Relaxed structures: Mg2Cd4S3Se3

One point defect at a time was put into Mg2Cd4S3Se3: S vacancy (next to 3 Cd and 1 Mg); Se interstitial; O interstitial. The perfect cell has 36 atoms. Its lattice was held, and the atoms relaxed.

Mg2Cd4S3Se3 (P3m1), relaxed in HSE06:
{"group": "P3m1", "cell": {"a": 4.214, "c": 20.521}, "sites": [["Cd", "1a", 0, 0, 0.4939], ["Cd", "1c", "2/3", "1/3", 0.3303], ["Cd", "1c", "2/3", "1/3", 0.6714], ["Cd", "1c", "2/3", "1/3", 0], ["Mg", "1a", 0, 0, 0.174], ["Mg", "1a", 0, 0, 0.8301], ["S", "1a", 0, 0, 0.3696], ["S", "1a", 0, 0, 0.7105], ["S", "1c", "2/3", "1/3", 0.2059], ["Se", "1a", 0, 0, 0.0481], ["Se", "1c", "2/3", "1/3", 0.5416], ["Se", "1c", "2/3", "1/3", 0.8705]]}

Mg2Cd4S3Se3 (P3m1), relaxed in r2SCAN+D4:
{"group": "P3m1", "cell": {"a": 4.192, "c": 20.439}, "sites": [["Cd", "1a", 0, 0, 0.5062], ["Cd", "1c", "2/3", "1/3", 0.0003], ["Cd", "1c", "2/3", "1/3", 0.3286], ["Cd", "1c", "2/3", "1/3", 0.6697], ["Mg", "1a", 0, 0, 0.1698], ["Mg", "1a", 0, 0, 0.8258], ["S", "1a", 0, 0, 0.2894], ["S", "1a", 0, 0, 0.6304], ["S", "1c", "2/3", "1/3", 0.7942], ["Se", "1a", 0, 0, 0.9516], ["Se", "1c", "2/3", "1/3", 0.1296], ["Se", "1c", "2/3", "1/3", 0.4583]]}

A neutral S vacancy (next to 3 Cd and 1 Mg) in Mg2Cd4S3Se3 (P3m1), 36-atom cell, relaxed in HSE06:
{"group": "P31m", "cell": {"a": 7.299, "c": 20.521}, "sites": [["Cd", "1a", 0, 0, 0.5083], ["Cd", "2b", "1/3", "2/3", 0.4994], ["Cd", "3c", 0, 0.2907, 0.3227], ["Cd", "3c", 0, 0.3309, 0.0029], ["Cd", "3c", 0, 0.3376, 0.6681], ["Mg", "1a", 0, 0, 0.1776], ["Mg", "1a", 0, 0, 0.825], ["Mg", "2b", "1/3", "2/3", 0.1749], ["Mg", "2b", "1/3", "2/3", 0.8273], ["S", "1a", 0, 0, 0.632], ["S", "2b", "1/3", "2/3", 0.293], ["S", "2b", "1/3", "2/3", 0.6259], ["S", "3c", 0, 0.3349, 0.7937], ["Se", "1a", 0, 0, 0.9524], ["Se", "2b", "1/3", "2/3", 0.9548], ["Se", "3c", 0, 0.3258, 0.4539], ["Se", "3c", 0, 0.3297, 0.1338]]}

A neutral S vacancy (next to 3 Cd and 1 Mg) in Mg2Cd4S3Se3 (P3m1), 36-atom cell, relaxed in PBEsol:
{"group": "P31m", "cell": {"a": 7.243, "c": 20.352}, "sites": [["Cd", "1a", 0, 0, 0.5091], ["Cd", "2b", "1/3", "2/3", 0.4981], ["Cd", "3c", 0, 0.2868, 0.322], ["Cd", "3c", 0, 0.3297, 0.0039], ["Cd", "3c", 0, 0.3388, 0.6672], ["Mg", "1a", 0, 0, 0.1825], ["Mg", "1a", 0, 0, 0.8237], ["Mg", "2b", "1/3", "2/3", 0.1755], ["Mg", "2b", "1/3", "2/3", 0.8273], ["S", "1a", 0, 0, 0.6323], ["S", "2b", "1/3", "2/3", 0.2948], ["S", "2b", "1/3", "2/3", 0.6245], ["S", "3c", 0, 0.3356, 0.7926], ["Se", "1a", 0, 0, 0.9522], ["Se", "2b", "1/3", "2/3", 0.9558], ["Se", "3c", 0, 0.324, 0.4531], ["Se", "3c", 0, 0.3279, 0.1344]]}

A neutral S vacancy (next to 3 Cd and 1 Mg) in Mg2Cd4S3Se3 (P3m1), 36-atom cell, relaxed in r2SCAN:
{"group": "P31m", "cell": {"a": 7.286, "c": 20.514}, "sites": [["Cd", "1a", 0, 0, 0.491], ["Cd", "2b", "1/3", "2/3", 0.5015], ["Cd", "3c", 0, 0.6615, 0.3321], ["Cd", "3c", 0, 0.6693, 0.9966], ["Cd", "3c", 0, 0.7157, 0.6779], ["Mg", "1a", 0, 0, 0.1753], ["Mg", "1a", 0, 0, 0.8226], ["Mg", "2b", "1/3", "2/3", 0.1725], ["Mg", "2b", "1/3", "2/3", 0.8243], ["S", "1a", 0, 0, 0.3675], ["S", "2b", "1/3", "2/3", 0.3749], ["S", "2b", "1/3", "2/3", 0.7062], ["S", "3c", 0, 0.6648, 0.2064], ["Se", "1a", 0, 0, 0.0477], ["Se", "2b", "1/3", "2/3", 0.045], ["Se", "3c", 0, 0.6699, 0.8657], ["Se", "3c", 0, 0.6752, 0.5466]]}

A neutral S vacancy (next to 3 Cd and 1 Mg) in Mg2Cd4S3Se3 (P3m1), 36-atom cell, relaxed in r2SCAN+D4:
{"group": "P31m", "cell": {"a": 7.261, "c": 20.439}, "sites": [["Cd", "1a", 0, 0, 0.5094], ["Cd", "2b", "1/3", "2/3", 0.4979], ["Cd", "3c", 0, 0.6609, 0.6678], ["Cd", "3c", 0, 0.6697, 0.0037], ["Cd", "3c", 0, 0.7181, 0.3217], ["Mg", "1a", 0, 0, 0.1786], ["Mg", "1a", 0, 0, 0.8244], ["Mg", "2b", "1/3", "2/3", 0.176], ["Mg", "2b", "1/3", "2/3", 0.8276], ["S", "1a", 0, 0, 0.6329], ["S", "2b", "1/3", "2/3", 0.2942], ["S", "2b", "1/3", "2/3", 0.6247], ["S", "3c", 0, 0.6645, 0.7936], ["Se", "1a", 0, 0, 0.952], ["Se", "2b", "1/3", "2/3", 0.9551], ["Se", "3c", 0, 0.6704, 0.1347], ["Se", "3c", 0, 0.676, 0.4529]]}

A neutral Se interstitial in Mg2Cd4S3Se3 (P3m1), 36-atom cell, relaxed in HSE06:
37
Lattice="6.3209 -3.6494 0 0 -7.2987 0 0 0 -20.5211" pbc="T T T"
Cd 2.173 -6.053 -20.451
Cd 0.06 -2.379 -20.431
Se 3.369 -9.026 -18.243
Se 4.525 -3.824 -18.179
Se 1.948 -6.165 -17.806
Se 0.019 -2.745 -17.798
Mg 2.2 -3.77 -16.986
Mg 4.149 -7.079 -16.857
Mg 0.269 -0.387 -16.805
S 4.305 -7.324 -14.45
S 2.216 -3.691 -14.532
S 0.121 -7.366 -14.415
Cd 4.306 -9.782 -13.734
Cd 2.21 -6.097 -13.657
Cd 0.12 -2.508 -13.657
Se 4.304 -9.746 -11.076
Se 2.203 -6.088 -11.017
Se 0.099 -2.459 -11.017
Cd 0.079 -7.307 -10.094
Cd 4.307 -7.33 -10.076
Cd 2.22 -3.653 -10.06
S 0.076 -7.286 -7.557
S 4.3 -7.302 -7.54
S 2.204 -3.637 -7.532
Cd 2.188 -6.079 -6.772
Cd 0.087 -2.419 -6.772
Cd 4.306 -9.725 -6.717
S 4.291 -9.708 -4.175
S 2.177 -6.06 -4.24
S 0.081 -2.404 -4.24
Mg 0.095 -7.286 -3.564
Mg 4.291 -7.243 -3.6
Mg 2.161 -3.64 -3.58
Se 0.102 -7.28 -0.996
Se 4.283 -7.15 -1.043
Se 2.087 -3.655 -1.014
Cd 4.238 -9.656 -0.348

A neutral Se interstitial in Mg2Cd4S3Se3 (P3m1), 36-atom cell, relaxed in PBEsol:
37
Lattice="6.2726 -3.6215 0 0 -7.2429 0 0 0 -20.3516" pbc="T T T"
Cd 2.186 -5.988 -20.269
Cd 0.085 -2.34 -20.255
Se 3.292 -8.946 -18.133
Se 4.477 -3.835 -18.101
Se 6.267 -6.38 -17.661
Se 1.891 -6.13 -17.661
Mg 2.197 -3.737 -16.847
Mg 4.081 -7.039 -16.704
Mg 0.223 -0.411 -16.656
S 2.189 -3.666 -14.395
S 4.263 -7.274 -14.3
S 0.104 -0.067 -14.268
Cd 4.258 -2.467 -13.603
Cd 2.181 -6.052 -13.536
Cd 0.111 -2.492 -13.533
Se 4.269 -9.673 -10.974
Se 2.184 -6.042 -10.919
Se 0.099 -2.444 -10.918
Cd 0.078 -7.254 -10.006
Cd 4.272 -7.275 -9.986
Cd 2.202 -3.628 -9.966
S 0.081 -7.228 -7.494
S 4.274 -7.246 -7.477
S 2.195 -3.607 -7.464
Cd 4.281 -9.648 -6.665
Cd 2.178 -6.032 -6.728
Cd 0.092 -2.399 -6.727
S 2.174 -6.009 -4.219
S 0.094 -2.381 -4.217
S 4.272 -9.629 -4.146
Mg 4.271 -7.183 -3.583
Mg 2.159 -3.607 -3.564
Mg 0.109 -7.226 -3.546
Se 0.134 -7.21 -0.983
Se 4.275 -7.074 -1.028
Se 2.088 -3.616 -1.003
Cd 4.232 -9.568 -0.349

A neutral Se interstitial in Mg2Cd4S3Se3 (P3m1), 36-atom cell, relaxed in r2SCAN:
37
Lattice="6.3097 -3.6429 0 0 -7.2858 0 0 0 -20.5138" pbc="T T T"
Cd 2.194 -6.032 -20.418
Cd 0.082 -2.365 -20.406
Se 3.334 -8.999 -18.257
Se 4.504 -3.822 -18.215
Se 6.304 -6.403 -17.78
Se 1.915 -6.153 -17.781
Mg 2.196 -3.752 -16.992
Mg 4.114 -7.084 -16.843
Mg 0.231 -0.395 -16.803
S 2.205 -3.689 -14.537
S 4.285 -7.32 -14.441
S 0.105 -0.075 -14.412
Cd 2.19 -6.089 -13.654
Cd 0.113 -2.514 -13.652
Cd 4.286 -2.486 -13.721
Se 4.294 -9.732 -11.072
Se 2.197 -6.079 -11.018
Se 0.099 -2.458 -11.016
Cd 0.078 -7.297 -10.089
Cd 4.297 -7.319 -10.073
Cd 2.215 -3.65 -10.051
S 0.079 -7.27 -7.555
S 4.297 -7.288 -7.541
S 2.206 -3.627 -7.527
Cd 2.189 -6.067 -6.772
Cd 0.09 -2.413 -6.771
Cd 4.304 -9.704 -6.708
S 4.294 -9.685 -4.166
S 2.185 -6.044 -4.241
S 0.091 -2.395 -4.24
Mg 0.109 -7.269 -3.565
Mg 4.294 -7.223 -3.592
Mg 2.166 -3.629 -3.575
Se 0.138 -7.265 -1.002
Se 4.296 -7.126 -1.038
Se 2.099 -3.645 -1.014
Cd 4.261 -9.638 -0.357

A neutral Se interstitial in Mg2Cd4S3Se3 (P3m1), 36-atom cell, relaxed in r2SCAN+D4:
37
Lattice="6.2879 -3.6303 0 0 -7.2607 0 0 0 -20.4385" pbc="T T T"
Cd 2.194 -6.004 -20.332
Cd 0.088 -2.35 -20.324
Se 3.315 -8.968 -18.201
Se 4.486 -3.816 -18.165
Se 6.277 -6.393 -17.711
Se 1.897 -6.133 -17.708
Mg 2.192 -3.738 -16.932
Mg 4.09 -7.065 -16.779
Mg 0.22 -0.403 -16.74
S 2.199 -3.677 -14.487
S 4.27 -7.296 -14.386
S 0.103 -0.076 -14.359
Cd 4.272 -2.479 -13.672
Cd 2.181 -6.068 -13.607
Cd 0.114 -2.509 -13.603
Se 4.279 -9.698 -11.033
Se 2.189 -6.057 -10.979
Se 0.1 -2.45 -10.976
Cd 0.078 -7.272 -10.052
Cd 4.282 -7.294 -10.035
Cd 2.208 -3.637 -10.01
S 4.281 -7.264 -7.512
S 0.076 -7.245 -7.527
S 2.199 -3.614 -7.496
Cd 4.288 -9.671 -6.677
Cd 2.18 -6.047 -6.747
Cd 0.088 -2.404 -6.747
S 2.178 -6.022 -4.224
S 0.09 -2.386 -4.222
S 4.28 -9.65 -4.143
Mg 0.11 -7.244 -3.553
Mg 4.279 -7.196 -3.58
Mg 2.158 -3.616 -3.564
Se 0.15 -7.236 -1
Se 4.287 -7.09 -1.034
Se 2.094 -3.629 -1.012
Cd 4.255 -9.599 -0.371

A neutral O interstitial in Mg2Cd4S3Se3 (P3m1), 36-atom cell, relaxed in HSE06:
37
Lattice="6.3209 -3.6494 0 0 -7.2987 0 0 0 -20.5211" pbc="T T T"
Cd 2.019 -6.029 -20.496
Cd 6.231 -6.033 -20.496
Se 1.937 -5.993 -17.857
Se 6.158 -5.98 -17.857
Se 3.997 -2.308 -17.944
Mg 4.057 -7.206 -17.054
Mg 1.948 -3.559 -17.054
Mg 6.086 -3.514 -17.081
O 5.704 -3.293 -15.167
S 4.361 -7.296 -14.594
S 2.178 -3.778 -14.594
S 0.733 -0.423 -14.611
Cd 4.142 -2.391 -13.867
Cd 2.368 -6.073 -13.609
Cd 0.122 -2.663 -13.609
Se 4.347 -2.51 -11.204
Se 2.255 -6.136 -10.988
Se 0.12 -2.534 -10.988
Cd 4.335 -7.435 -10.067
Cd 2.286 -3.686 -10.067
Cd 0.101 -0.058 -10.132
S 0.039 -0.023 -7.586
S 4.265 -7.346 -7.538
S 2.174 -3.669 -7.538
Cd 2.146 -6.116 -6.766
Cd 0.049 -2.45 -6.766
Cd 4.275 -2.468 -6.709
S 2.09 -6.078 -4.225
S 6.308 -6.069 -4.225
S 4.205 -2.428 -4.181
Mg 4.198 -7.279 -3.563
Mg 2.082 -3.645 -3.563
Mg 6.312 -3.644 -3.539
Se 4.125 -7.224 -0.997
Se 1.998 -3.61 -0.997
Se 6.239 -3.602 -0.972
Cd 4.106 -2.371 -0.06

A neutral O interstitial in Mg2Cd4S3Se3 (P3m1), 36-atom cell, relaxed in PBEsol:
37
Lattice="6.2726 -3.6215 0 0 -7.2429 0 0 0 -20.3516" pbc="T T T"
Cd 1.996 -5.974 -20.325
Cd 6.172 -5.984 -20.325
Se 3.939 -2.274 -17.808
Se 1.906 -5.929 -17.716
Se 6.088 -5.929 -17.716
Mg 6.019 -3.475 -16.969
Mg 4 -7.141 -16.896
Mg 1.912 -3.515 -16.896
O 5.668 -3.273 -15.043
S 0.768 -0.444 -14.525
S 4.354 -7.245 -14.449
S 2.179 -3.77 -14.449
Cd 4.118 -2.377 -13.74
Cd 2.359 -6.053 -13.475
Cd 0.149 -2.638 -13.475
Se 4.327 -2.498 -11.109
Se 2.246 -6.094 -10.88
Se 0.128 -2.52 -10.88
Cd 4.31 -7.391 -9.977
Cd 2.283 -3.658 -9.977
Cd 0.108 -0.062 -10.037
S 4.234 -7.293 -7.472
S 2.16 -3.642 -7.472
S 0.039 -0.023 -7.52
Cd 2.132 -6.071 -6.723
Cd 4.245 -2.451 -6.657
Cd 0.051 -2.433 -6.723
S 2.071 -6.031 -4.206
S 6.259 -6.021 -4.206
S 4.173 -2.409 -4.152
Mg 4.165 -7.221 -3.553
Mg 2.064 -3.618 -3.553
Mg 6.265 -3.617 -3.519
Se 4.082 -7.159 -0.993
Se 1.968 -3.577 -0.993
Se 6.182 -3.569 -0.956
Cd 4.059 -2.344 -0.069

A neutral O interstitial in Mg2Cd4S3Se3 (P3m1), 36-atom cell, relaxed in r2SCAN:
37
Lattice="6.3097 -3.6429 0 0 -7.2858 0 0 0 -20.5138" pbc="T T T"
Cd 2.018 -6.019 -20.484
Cd 6.222 -6.024 -20.484
Se 3.987 -2.302 -17.935
Se 1.932 -5.98 -17.849
Se 6.145 -5.969 -17.849
Mg 6.077 -3.508 -17.084
Mg 4.048 -7.192 -17.048
Mg 1.942 -3.552 -17.048
O 5.678 -3.278 -15.176
S 4.349 -7.274 -14.592
S 2.164 -3.772 -14.592
S 0.725 -0.418 -14.604
Cd 4.124 -2.381 -13.868
Cd 2.354 -6.058 -13.593
Cd 0.114 -2.652 -13.593
Se 4.356 -2.515 -11.217
Se 2.266 -6.132 -10.976
Se 0.134 -2.539 -10.976
Cd 4.341 -7.441 -10.059
Cd 2.305 -3.682 -10.059
Cd 0.112 -0.065 -10.128
S 0.036 -0.021 -7.586
S 4.256 -7.335 -7.535
S 2.171 -3.661 -7.535
Cd 2.141 -6.105 -6.767
Cd 0.048 -2.445 -6.767
Cd 4.268 -2.464 -6.7
S 2.082 -6.065 -4.226
S 6.294 -6.056 -4.226
S 4.195 -2.422 -4.175
Mg 4.187 -7.263 -3.563
Mg 2.074 -3.638 -3.563
Mg 6.299 -3.637 -3.536
Se 4.119 -7.211 -1.001
Se 1.994 -3.605 -1.001
Se 6.23 -3.597 -0.973
Cd 4.099 -2.366 -0.057

A neutral O interstitial in Mg2Cd4S3Se3 (P3m1), 36-atom cell, relaxed in r2SCAN+D4:
37
Lattice="6.2879 -3.6303 0 0 -7.2607 0 0 0 -20.4385" pbc="T T T"
Cd 2.013 -5.998 -20.407
Cd 6.201 -6.005 -20.407
Se 3.965 -2.289 -17.87
Se 1.92 -5.955 -17.782
Se 6.117 -5.946 -17.782
Mg 4.026 -7.163 -16.983
Mg 1.928 -3.535 -16.983
Mg 6.049 -3.493 -17.03
O 5.661 -3.268 -15.124
S 0.729 -0.421 -14.557
S 4.336 -7.246 -14.538
S 2.156 -3.762 -14.538
Cd 4.11 -2.373 -13.822
Cd 2.345 -6.039 -13.538
Cd 0.114 -2.642 -13.538
Se 4.346 -2.509 -11.183
Se 2.262 -6.112 -10.931
Se 0.136 -2.533 -10.931
Cd 0.114 -0.066 -10.089
Cd 4.329 -7.422 -10.021
Cd 2.305 -3.668 -10.021
S 0.034 -0.02 -7.558
S 4.241 -7.311 -7.505
S 2.164 -3.648 -7.505
Cd 2.133 -6.084 -6.743
Cd 4.254 -2.456 -6.671
Cd 0.048 -2.436 -6.743
S 2.075 -6.045 -4.21
S 6.273 -6.035 -4.21
S 4.181 -2.414 -4.154
Mg 4.174 -7.238 -3.554
Mg 2.067 -3.626 -3.554
Mg 6.279 -3.625 -3.524
Se 4.105 -7.185 -1.001
Se 1.987 -3.593 -1.001
Se 6.209 -3.585 -0.97
Cd 4.084 -2.358 -0.058
